Relaxed structures: KPF6

Shear strain was applied to KPF6 between [0001] and [11-20]. The strain is the decrease of the right angle between them, in hundredths of a radian. Only the atoms relaxed in the strained cells.

KPF6 (R-3), relaxed in r2SCAN:
{"group": "R-3", "cell": {"a": 7.148, "c": 7.026}, "sites": [["F", "18f", 0.0714, 0.2092, 0.6338], ["K", "3a", 0, 0, 0], ["P", "3b", 0, 0, 0.5]]}

KPF6 (R-3), relaxed in PBEsol:
{"group": "R-3", "cell": {"a": 7.306, "c": 7.073}, "sites": [["F", "18f", 0.0893, 0.2082, 0.6337], ["K", "3a", 0, 0, 0], ["P", "3b", 0, 0, 0.5]]}

KPF6 (R-3), +1.8% shear strain between [0001] and [11-20], relaxed in PBEsol:
{"group": "P-1", "cell": {"a": 4.799, "b": 4.831, "c": 4.863, "alpha": 97.77, "beta": 98.21, "gamma": 98.65}, "sites": [["F", "2i", 0.2446, 0.5742, 0.2794], ["F", "2i", 0.2768, 0.2429, 0.5725], ["F", "2i", 0.4234, 0.7181, 0.7521], ["K", "1a", 0, 0, 0], ["P", "1h", 0.5, 0.5, 0.5]]}

KPF6 (R-3), +3.6% shear strain between [0001] and [11-20], relaxed in PBEsol:
{"group": "P-1", "cell": {"a": 4.767, "b": 4.831, "c": 4.895, "alpha": 97.34, "beta": 98.22, "gamma": 99.1}, "sites": [["F", "2i", 0.2446, 0.574, 0.2789], ["F", "2i", 0.2737, 0.2411, 0.5707], ["F", "2i", 0.4212, 0.7161, 0.7489], ["K", "1a", 0, 0, 0], ["P", "1h", 0.5, 0.5, 0.5]]}

KPF6 (R-3), +3.6% shear strain between [0001] and [11-20], relaxed in HSE06:
{"group": "P-1", "cell": {"a": 4.81, "b": 4.876, "c": 4.941, "alpha": 97.05, "beta": 97.92, "gamma": 98.8}, "sites": [["F", "2i", 0.2635, 0.2599, 0.5717], ["F", "2i", 0.264, 0.5756, 0.2692], ["F", "2i", 0.4202, 0.7264, 0.7302], ["K", "1a", 0, 0, 0], ["P", "1h", 0.5, 0.5, 0.5]]}

KPF6 (R-3), +5.4% shear strain between [0001] and [11-20], relaxed in r2SCAN:
{"group": "P-1", "cell": {"a": 4.65, "b": 4.745, "c": 4.84, "alpha": 96.42, "beta": 97.73, "gamma": 99.05}, "sites": [["F", "2i", 0.2273, 0.5747, 0.2934], ["F", "2i", 0.2865, 0.222, 0.569], ["F", "2i", 0.4168, 0.697, 0.7629], ["K", "1a", 0, 0, 0], ["P", "1h", 0.5, 0.5, 0.5]]}

KPF6 (R-3), +5.4% shear strain between [0001] and [11-20], relaxed in PBEsol:
{"group": "P-1", "cell": {"a": 4.735, "b": 4.831, "c": 4.927, "alpha": 96.91, "beta": 98.23, "gamma": 99.55}, "sites": [["F", "2i", 0.2449, 0.574, 0.2782], ["F", "2i", 0.2702, 0.2395, 0.5689], ["F", "2i", 0.4189, 0.7144, 0.7456], ["K", "1a", 0, 0, 0], ["P", "1h", 0.5, 0.5, 0.5]]}

KPF6 (R-3), +5.4% shear strain between [0001] and [11-20], relaxed in HSE06:
{"group": "P-1", "cell": {"a": 4.778, "b": 4.876, "c": 4.973, "alpha": 96.62, "beta": 97.93, "gamma": 99.25}, "sites": [["F", "2i", 0.2615, 0.2569, 0.5699], ["F", "2i", 0.263, 0.5756, 0.2701], ["F", "2i", 0.4182, 0.7234, 0.7284], ["K", "1a", 0, 0, 0], ["P", "1h", 0.5, 0.5, 0.5]]}
